Crystal record: Cs2K2Mn3O6 (C2/m)

The starting structure is that of K4Ni3O6 (C2/m), with Ni replaced by Mn, and the K on one of its sites replaced by Cs.

Method
VASP relaxed the atoms and the lattice in PBE+U, with PBE PAW potentials (O, K_sv, Mn_pv, Cs_sv), a 520 eV cutoff, Gaussian smearing of 0.05 eV, U = 3.9 eV on Mn d and 4×3×2 k-points along the computed cell's own vectors. r2SCAN was run once at that geometry, with no U, from the same starting spins. The spins are collinear and spin–orbit coupling is left out, so no moment has an orbital part. An atom's moment is the part within a sphere round it, so the atoms' moments needn't add up to the cell's. In a test, such moments on V to Ni lay typically 0.2 to 0.4 μB from measured ordered moments. In a test, a search of spin orders like the one below ended with antiparallel spins for three in four known antiferromagnets, and with parallel ones for seven in eight ferromagnets.

Computing times, on virtual CPUs of a shared server
Method | k-points | Work | Runs | Total CPU time
PBE+U (VASP) | 4×3×2 | 1 cell of 26 atoms, relaxed | 9 | 15 h
r2SCAN (VASP) | 4×3×2 | 1 cell of 26 atoms, fixed geometry | 1 | 1.9 h
A total includes any relaxation, mostly from another method's geometry, and further runs for band edges, spin states, other properties or references, whose cells and meshes can differ.

The PBE+U formation energy is against the pure elements, each relaxed by the same method but with no U on Mn. It includes the fitted corrections of Wang et al. (2021) that the Materials Project uses: −0.687 eV for each O and −1.668 eV for each Mn. In a test on known compounds, such values lay typically 0.05 eV per atom from measured enthalpies, and over 0.18 in one case of ten. It doesn't show whether the crystal is stable against other compounds.

Structure
The crystal is monoclinic (C2/m). Its 26-atom cell in extended XYZ format, in Å:
26
Lattice="-5.4048 3.2256 -0.0556 0.1003 0 -8.2598 -5.4048 -9.6768 -0.0556" pbc="T T T"
O -5.954 -8.395 -1.389
O -5.954 -4.507 -1.389
O -4.755 -4.507 -6.982
O -4.755 -8.395 -6.982
O -5.355 -8.382 -4.186
O -5.355 -4.52 -4.186
O -5.954 -1.944 -1.389
O -5.954 1.944 -1.389
O -4.755 1.944 -6.982
O -4.755 -1.944 -6.982
O -5.355 -1.931 -4.186
O -5.355 1.931 -4.186
K -3.898 -6.451 -5.308
K -6.812 -6.451 -3.063
K -3.898 0 -5.308
K -6.812 0 -3.063
Mn 0 0 0
Mn -5.633 -3.226 -2.796
Mn -10.481 -6.451 -5.631
Mn -5.405 -3.226 -0.056
Mn -0.228 0 -2.74
Mn -5.076 -3.226 -5.575
Cs -3.687 -6.451 -0.969
Cs -7.023 -6.451 -7.402
Cs -3.687 0 -0.969
Cs -7.023 0 -7.402

Spin moments in μB, in the same order of atoms:
PBE+U: −0.02 0.02 0.02 −0.02 −0.02 0.02 0.02 −0.02 −0.02 0.02 0.02 −0.02 0.00 0.00 0.00 0.00 3.60 −3.71 3.71 −3.61 3.71 −3.71 0.00 0.00 0.00 0.00
r2SCAN: 0.03 −0.03 −0.03 0.03 0.04 −0.04 −0.03 0.03 0.03 −0.03 −0.04 0.04 0.00 0.00 0.00 0.00 3.40 −3.52 3.52 −3.40 3.52 −3.52 0.00 0.00 0.00 0.00

Results
Property | Method and value
Net spin moment of the 26-atom cell | PBE+U gives 0.00 μB, r2SCAN gives 0.00 μB
Formation energy | PBE+U gives −1.788 eV/atom
Volume | PBE+U gives 22.16 Å³ per atom

In PBE+U the state given has antiparallel spins that cancel, and a gap at the computed k-points. Its spins started with sizes of 5 μB on Mn. The cell was doubled to hold this order. The crystal was first relaxed from a start with parallel spins, and two other patterns of signs were then tried at that geometry. The lower lay 4 meV per atom of Mn below the first state, so it was relaxed in its turn and is the one given. The first had parallel spins, with a net moment of 22.00 μB for this cell. So small a difference leaves the true order open. The relaxation kept the symmetry of the atoms and their starting spins. Any distortions of under 0.02 Å were then averaged out.